Sc4Ru2InAl (Pmmm)

Sc4Ru2InAl was derived from Sc4Os2InAl (Pmmm; itself made from Sc2RuIn by substitution) by replacing Os by Ru.

How was it computed?
Structure relaxed by PBE in the program VASP. Relaxed separately: the machine-learned potential PET-OMat-S.

Computing times, on virtual CPUs of a shared server
Method | k-points | One run
PBE (VASP) | 12×6×6 | 2.1 min on 8 CPUs
LAK (VASP) | 12×6×6 | 6 min on 8 CPUs
PET-OMat-S | n/a | under 1 s on 1 CPU
One run is the wall time to compute the 8-atom cell from scratch, at fixed geometry with those k-points, plus any analysis of its bands, orbitals and charges, which differs between methods.

The density of states is a broadened average over interpolated bands, and can be 20% or more from the value at the Fermi level itself.

Where are the atoms?
The crystal is orthorhombic (Pmmm). Its primitive cell in POSCAR format:
Sc4Ru2InAl
1.0
3.3047 0 0
0 6.605 0
0 0 6.9239
Al Sc In Ru
1 4 1 2
Direct
0 0 0.5
0.5 0.7538 0.7808
0.5 0.7538 0.2192
0.5 0.2462 0.7808
0.5 0.2462 0.2192
0 0.5 0.5
0 0 0
0 0.5 0

What does the calculation predict?
Property | Method and value
Formation energy (eV/atom) | PBE gives −0.564, PET-OMat-S gives −0.565
Volume per atom (Å³) | PBE gives 18.89, PET-OMat-S gives 18.86
Bulk modulus (GPa) | PET-OMat-S gives 97
Density of states at E_F (states/eV per atom) | PBE gives 0.37

It has no band gap in PBE, and the states at the Fermi level are mainly Sc d and Ru d.

What is known of its stability?
At 0 K, PET-OMat-S finds no imaginary vibration in a supercell of 16 atoms.